Computed properties of Hf3Ti2Se10 (C2/m)

The starting structure is that of HfSe2 (P-3m1), with 2/5 of the Hf replaced by Ti in one ordered arrangement.

The geometry is from HSE06+D3 (VASP, 450 eV cutoff) under symmetry constraints. Single-point runs followed with r2SCAN+D3(BJ)-ATM (our DFT code) and the hybrid HISS (our DFT code). Values from r2SCAN+D3(BJ) (our DFT code) follow a separate relaxation.

Computing times, on virtual CPUs of a shared AMD EPYC server
Method | k-points | One run
HSE06+D3 (VASP) | 3×2×3 | not given
r2SCAN+D3(BJ) (our DFT code) | 9×4×9 | 90 s on 8 CPUs
r2SCAN+D3(BJ)-ATM (our DFT code) | 9×4×9 | 83 s on 4 CPUs
HISS (our DFT code) | 4×2×4 | 1.7 min on 4 CPUs
One run is the wall time to compute the 15-atom cell from scratch, at fixed geometry with those k-points, plus any analysis of its bands, orbitals and charges, which differs between methods. Semilocal runs correct the energies, forces and stresses of HSE06+D3 (VASP) and HISS (our DFT code) for a coarse k-mesh, and a single run's time leaves them out.

HSE06+D3 (VASP): In tests on layered crystals, this functional mostly had a layer's own lattice within 1%, but put the layers 2 to 3% too far apart. HISS is a doubly range-separated hybrid on PBE, with exact exchange only at middle range. The HSE06+D3 k-mesh is coarse, which can put its gap about 0.1 eV off.

The crystal is monoclinic (C2/m). Its primitive cell in extended XYZ format, in Å:
15
Lattice="0 3.6692 0 -1.8468 0 8.6773 11.4171 -1.8346 0.0686" pbc="T T T"
Ti 5.12 1.835 7.858
Ti 4.45 0 0.888
Se 10.562 0 2.5
Se 6.964 0 0.974
Se 1.889 0 0.696
Se 7.681 1.835 8.05
Se 2.607 1.835 7.772
Se -0.992 1.835 6.246
Se 5.126 0 6.06
Se 1.734 0 4.505
Se 7.836 1.835 4.241
Se 4.444 1.835 2.686
Hf 7.763 0 6.152
Hf -0.923 0 4.339
Hf 1.807 1.835 2.593

Band gap (eV): HSE06+D3 gives 0.58, r2SCAN+D3(BJ) gives 0.15, r2SCAN+D3(BJ)-ATM gives 0.15, HISS gives 0.89
Formation energy (eV/atom): r2SCAN+D3(BJ) gives −1.441
Volume per atom (Å³): HSE06+D3 gives 24.26, r2SCAN+D3(BJ) gives 23.96

In HSE06+D3 the valence edge is mainly Se p.

At 0 K, rVV10 in our DFT code finds it unstable, with imaginary vibration at the zone centre (down to 78i cm⁻¹).